Relaxed structures: LaAu2Si2

In LaAu2Si2, every La atom was replaced by Ca or Y. Each began in the structure of LaAu2Si2, and the atoms and the lattice relaxed within its symmetry.

LaAu2Si2 (I4/mmm), relaxed in PBE (VASP):
{"group": "I4/mmm", "cell": {"a": 4.387, "c": 10.295}, "sites": [["Au", "4d", 0, 0.5, 0.25], ["La", "2a", 0, 0, 0], ["Si", "4e", 0, 0, 0.3848]]}

CaAu2Si2 (I4/mmm), relaxed in PBE (VASP):
{"group": "I4/mmm", "cell": {"a": 4.379, "c": 10.053}, "sites": [["Au", "4d", 0, 0.5, 0.25], ["Ca", "2a", 0, 0, 0], ["Si", "4e", 0, 0, 0.3843]]}

YAu2Si2 (I4/mmm), relaxed in PBE (VASP):
{"group": "I4/mmm", "cell": {"a": 4.268, "c": 10.243}, "sites": [["Au", "4d", 0, 0.5, 0.25], ["Si", "4e", 0, 0, 0.3877], ["Y", "2a", 0, 0, 0]]}

CaAu2Si2 (I4/mmm), held on the lattice of LaAu2Si2, relaxed in PBE (VASP):
{"group": "I4/mmm", "cell": {"a": 4.387, "c": 10.295}, "sites": [["Au", "4d", 0, 0.5, 0.25], ["Ca", "2a", 0, 0, 0], ["Si", "4e", 0, 0, 0.3852]]}
